Relaxed structures: SiC

In SiC, one Si atom in 18 was replaced by P, Ga or In. All runs used one cell of 36 atoms, in which the atoms and the lattice relaxed.

P substituting for Si in SiC (P63mc), 1 in 18, relaxed in PBEsol (Quantum ESPRESSO):
{"group": "R3m", "cell": {"a": 9.235, "c": 15.062}, "sites": [["C", "3a", 0, 0, 0.1764], ["C", "3a", 0, 0, 0.5139], ["C", "3a", 0, 0, 0.8477], ["C", "9b", 0.2161, 0.108, 0.0155], ["C", "9b", 0.2213, 0.1107, 0.3466], ["C", "9b", 0.2219, 0.111, 0.6809], ["C", "18c", 0.0002, 0.333, 0.5144], ["P", "3a", 0, 0, 0.0552], ["Si", "3a", 0, 0, 0.3886], ["Si", "3a", 0, 0, 0.7223], ["Si", "9b", 0.2215, 0.443, 0.8879], ["Si", "9b", 0.2215, 0.1108, 0.5557], ["Si", "9b", 0.2216, 0.1108, 0.8883], ["Si", "18c", 0.0013, 0.3345, 0.0558]]}

Ga substituting for Si in SiC (P63mc), 1 in 18, relaxed in PBEsol (Quantum ESPRESSO):
{"group": "R3m", "cell": {"a": 9.25, "c": 15.231}, "sites": [["C", "3a", 0, 0, 0.1876], ["C", "3a", 0, 0, 0.5139], ["C", "3a", 0, 0, 0.8473], ["C", "9b", 0.2164, 0.4329, 0.6776], ["C", "9b", 0.2216, 0.4432, 0.0148], ["C", "9b", 0.222, 0.4441, 0.3471], ["C", "18c", 0.0008, 0.334, 0.8467], ["Ga", "3a", 0, 0, 0.0571], ["Si", "3a", 0, 0, 0.3887], ["Si", "3a", 0, 0, 0.7222], ["Si", "9b", 0.2215, 0.4429, 0.5553], ["Si", "9b", 0.2219, 0.111, 0.2233], ["Si", "9b", 0.222, 0.4441, 0.222], ["Si", "18c", 0.0008, 0.3335, 0.7221]]}
